Relaxed structures: Hf2TiCN2

One point defect at a time was put into Hf2TiCN2: N vacancy (next to 6 Hf); Ti vacancy; Hf vacancy (next to 6 N). The perfect cell has 24 atoms. Its lattice was held, and the atoms relaxed.

A neutral N vacancy (next to 6 Hf) in Hf2TiCN2 (P3m1), 24-atom cell, relaxed in r2SCAN (VASP):
{"group": "P3m1", "cell": {"a": 6.348, "c": 7.695}, "sites": [["C", "1b", "1/3", "2/3", 0.1737], ["C", "3d", 0.3327, 0.1663, 0.1769], ["Hf", "1b", "1/3", "2/3", 0.6604], ["Hf", "1c", "2/3", "1/3", 0.0089], ["Hf", "3d", 0.1693, 0.3386, 0.0111], ["Hf", "3d", 0.3379, 0.1689, 0.6563], ["N", "1c", "2/3", "1/3", 0.4999], ["N", "3d", 0.0007, 0.5004, 0.8267], ["N", "3d", 0.1674, 0.3349, 0.4994], ["Ti", "1a", 0, 0, 0.326], ["Ti", "3d", 0.5003, 0.0006, 0.3309]]}

A neutral N vacancy (next to 6 Hf) in Hf2TiCN2 (P3m1), 24-atom cell, relaxed in PBEsol (VASP):
{"group": "P3m1", "cell": {"a": 6.308, "c": 7.644}, "sites": [["C", "1b", "1/3", "2/3", 0.1751], ["C", "3d", 0.3325, 0.1662, 0.1778], ["Hf", "1b", "1/3", "2/3", 0.6602], ["Hf", "1c", "2/3", "1/3", 0.0081], ["Hf", "3d", 0.1694, 0.3388, 0.011], ["Hf", "3d", 0.3387, 0.1693, 0.6554], ["N", "1c", "2/3", "1/3", 0.4972], ["N", "3d", 0.0006, 0.5003, 0.8279], ["N", "3d", 0.1671, 0.3342, 0.4969], ["Ti", "1a", 0, 0, 0.3281], ["Ti", "3d", 0.5004, 0.0007, 0.3324]]}

A neutral Ti vacancy in Hf2TiCN2 (P3m1), 24-atom cell, relaxed in r2SCAN (VASP):
{"group": "P3m1", "cell": {"a": 6.348, "c": 7.695}, "sites": [["C", "1b", "1/3", "2/3", 0.1779], ["C", "3d", 0.3461, 0.1731, 0.172], ["Hf", "1b", "1/3", "2/3", 0.6652], ["Hf", "1c", "2/3", "1/3", 0.0002], ["Hf", "3d", 0.1641, 0.3281, 0.0183], ["Hf", "3d", 0.3266, 0.1633, 0.6478], ["N", "1a", 0, 0, 0.8247], ["N", "1c", "2/3", "1/3", 0.4964], ["N", "3d", 0.1734, 0.3468, 0.5115], ["N", "3d", 0.5016, 0.0032, 0.8266], ["Ti", "3d", 0.5031, 0.0062, 0.3254]]}

A neutral Ti vacancy in Hf2TiCN2 (P3m1), 24-atom cell, relaxed in PBEsol (VASP):
{"group": "P3m1", "cell": {"a": 6.308, "c": 7.644}, "sites": [["C", "1b", "1/3", "2/3", 0.1788], ["C", "3d", 0.3447, 0.1723, 0.1744], ["Hf", "1b", "1/3", "2/3", 0.6646], ["Hf", "1c", "2/3", "1/3", 0.001], ["Hf", "3d", 0.1643, 0.3287, 0.0168], ["Hf", "3d", 0.327, 0.1635, 0.648], ["N", "1a", 0, 0, 0.8255], ["N", "1c", "2/3", "1/3", 0.4941], ["N", "3d", 0.1732, 0.3464, 0.508], ["N", "3d", 0.5016, 0.0031, 0.8274], ["Ti", "3d", 0.5026, 0.0053, 0.3271]]}

A neutral Hf vacancy (next to 6 N) in Hf2TiCN2 (P3m1), 24-atom cell, relaxed in r2SCAN (VASP):
{"group": "P3m1", "cell": {"a": 6.348, "c": 7.695}, "sites": [["C", "1a", 0, 0, 0.1763], ["C", "3d", 0.5012, 0.0024, 0.1761], ["Hf", "1b", "1/3", "2/3", 0.0129], ["Hf", "3d", 0.0005, 0.5002, 0.6573], ["Hf", "3d", 0.3269, 0.1634, 0.0019], ["N", "1b", "1/3", "2/3", 0.5027], ["N", "1c", "2/3", "1/3", 0.8241], ["N", "3d", 0.175, 0.35, 0.8362], ["N", "3d", 0.3498, 0.1749, 0.4919], ["Ti", "1c", "2/3", "1/3", 0.3268], ["Ti", "3d", 0.1606, 0.3212, 0.3366]]}

A neutral Hf vacancy (next to 6 N) in Hf2TiCN2 (P3m1), 24-atom cell, relaxed in PBEsol (VASP):
{"group": "P3m1", "cell": {"a": 6.308, "c": 7.644}, "sites": [["C", "1a", 0, 0, 0.1775], ["C", "3d", 0.5011, 0.0022, 0.1772], ["Hf", "1b", "1/3", "2/3", 0.013], ["Hf", "3d", 0.0006, 0.5003, 0.6573], ["Hf", "3d", 0.3274, 0.1637, 0.0016], ["N", "1b", "1/3", "2/3", 0.4999], ["N", "1c", "2/3", "1/3", 0.8249], ["N", "3d", 0.1742, 0.3484, 0.8356], ["N", "3d", 0.3473, 0.1736, 0.491], ["Ti", "1c", "2/3", "1/3", 0.327], ["Ti", "3d", 0.1609, 0.3218, 0.3375]]}
